Relaxed structures: Cr2IrAu5

In Cr2IrAu5, every Ir atom was replaced by Rh or Pt. Each began in the structure of Cr2IrAu5, and the atoms and the lattice relaxed within its symmetry.

Cr2IrAu5 (I4/mmm), spin-polarized, relaxed in OFR2 (VASP):
{"group": "I4/mmm", "cell": {"a": 5.644, "c": 8.02}, "sites": [["Au", "2a", 0, 0, 0], ["Au", "8f", 0.25, 0.25, 0.25], ["Cr", "4c", 0, 0.5, 0], ["Ir", "2b", 0, 0, 0.5]]}

Cr2IrAu5 (I4/mmm), spin-polarized, relaxed in r2SCAN+rVV10 (our DFT code):
{"group": "I4/mmm", "cell": {"a": 5.657, "c": 8.037}, "sites": [["Au", "2a", 0, 0, 0], ["Au", "8f", 0.25, 0.25, 0.25], ["Cr", "4c", 0, 0.5, 0], ["Ir", "2b", 0, 0, 0.5]]}

Cr2IrAu5 (I4/mmm), spin-polarized, relaxed in HSE06 (our DFT code):
{"group": "I4/mmm", "cell": {"a": 5.701, "c": 8.078}, "sites": [["Au", "2a", 0, 0, 0], ["Au", "8f", 0.25, 0.25, 0.25], ["Cr", "4c", 0, 0.5, 0], ["Ir", "2b", 0, 0, 0.5]]}

Cr2RhAu5 (I4/mmm), spin-polarized, relaxed in PBEsol (our DFT code):
{"group": "I4/mmm", "cell": {"a": 5.629, "c": 7.984}, "sites": [["Au", "2a", 0, 0, 0], ["Au", "8f", 0.25, 0.25, 0.25], ["Cr", "4c", 0, 0.5, 0], ["Rh", "2b", 0, 0, 0.5]]}

Cr2RhAu5 (I4/mmm), spin-polarized, relaxed in r2SCAN+rVV10 (our DFT code):
{"group": "I4/mmm", "cell": {"a": 5.659, "c": 8.037}, "sites": [["Au", "2a", 0, 0, 0], ["Au", "8f", 0.25, 0.25, 0.25], ["Cr", "4c", 0, 0.5, 0], ["Rh", "2b", 0, 0, 0.5]]}

Cr2PtAu5 (I4/mmm), spin-polarized, relaxed in PBEsol (our DFT code):
{"group": "I4/mmm", "cell": {"a": 5.705, "c": 7.913}, "sites": [["Au", "2a", 0, 0, 0], ["Au", "8f", 0.25, 0.25, 0.25], ["Cr", "4c", 0, 0.5, 0], ["Pt", "2b", 0, 0, 0.5]]}

Cr2PtAu5 (I4/mmm), spin-polarized, relaxed in OFR2 (VASP):
{"group": "I4/mmm", "cell": {"a": 5.716, "c": 7.957}, "sites": [["Au", "2a", 0, 0, 0], ["Au", "8f", 0.25, 0.25, 0.25], ["Cr", "4c", 0, 0.5, 0], ["Pt", "2b", 0, 0, 0.5]]}

Cr2PtAu5 (I4/mmm), spin-polarized, relaxed in r2SCAN+rVV10 (our DFT code):
{"group": "I4/mmm", "cell": {"a": 5.718, "c": 7.999}, "sites": [["Au", "2a", 0, 0, 0], ["Au", "8f", 0.25, 0.25, 0.25], ["Cr", "4c", 0, 0.5, 0], ["Pt", "2b", 0, 0, 0.5]]}

Cr2PtAu5 (I4/mmm), spin-polarized, relaxed in HSE06 (our DFT code):
{"group": "I4/mmm", "cell": {"a": 5.77, "c": 8.049}, "sites": [["Au", "2a", 0, 0, 0], ["Au", "8f", 0.25, 0.25, 0.25], ["Cr", "4c", 0, 0.5, 0], ["Pt", "2b", 0, 0, 0.5]]}
